Crystal record: Mn5Ge (Cmmm)

The starting structure is a calculated one from the Alexandria database (agm001192506).

Our DFT code relaxed the cell in PBEsol, with our DFT code's soft PAW datasets, plane waves to 420 eV, Gaussian smearing of 0.1 eV. That geometry also served for optB86b-vdW+SOC (VASP). A copy was also relaxed with the machine-learned potential MACE-MPA-0.

Computing times, on virtual CPUs of a shared AMD EPYC server
Method | k-points | One run
PBEsol (our DFT code) | 11×11×11 | 2.1 min on 1 CPU
optB86b-vdW+SOC (VASP) | 11×11×11 | not given
r2SCAN (VASP) | 11×11×11 | not given
MACE-MPA-0 | n/a | under 1 s on 1 CPU
PBEsol+DMFT (w2dynamics) | 10×10×10 | not given
One run is the wall time to compute the 6-atom cell from scratch, at fixed geometry with those k-points, plus any analysis of its bands, orbitals and charges, which differs between methods. DMFT's k-points and times are for primitive cells, which can have fewer atoms, and one run covers its bands and all the iterations of its loop.

The formation energy's elemental references include antiferromagnetic fcc Mn. The density of states is a broadened average over interpolated bands, and can be 20% or more from the value at the Fermi level itself. Bulk Mn5Ge was computed with parallel spins. At its relaxed geometry under PBEsol, the lower of two antiparallel starts ends within 15 meV per magnetic atom, so the true order is left open.

Property | Method and value
Formation energy (eV/atom) | MACE-MPA-0 gives −0.091
Spin moment per atom (μB) | optB86b-vdW+SOC gives 0.51
Volume per atom (Å³) | MACE-MPA-0 gives 11.47
Bulk modulus (GPa) | MACE-MPA-0 gives 158
Density of states at E_F (states/eV per atom) | optB86b-vdW+SOC gives 1.13

Local-orbital LDA in the program CP2K has no result, as it didn't converge within the allowed steps. The hybrid HSE06 in our DFT code has no result, as its electronic state failed the program's own checks. Dynamical mean-field theory (PBEsol+DMFT in w2dynamics; U = 6 eV and J = 0.76 eV on Mn d) describes the paramagnet at 600 K. Such results depend on U and J. The paramagnet is a metal whose carriers scatter off the localised d electrons of Mn, so no mass enhancement is given. It has unscreened d moments of up to 2.6 μB.

At 0 K, PBEsol finds no imaginary vibration at the zone centre.

The crystal is orthorhombic (Cmmm). Its primitive cell in POSCAR format:
Mn5Ge
1.0
1.8597 -4.86 0
1.8597 4.86 0
0 0 3.6923
Mn Ge
5 1
Direct
0 0 0
0.6763 0.3237 0
0.3237 0.6763 0
0.8247 0.1753 0.5
0.1753 0.8247 0.5
0.5 0.5 0.5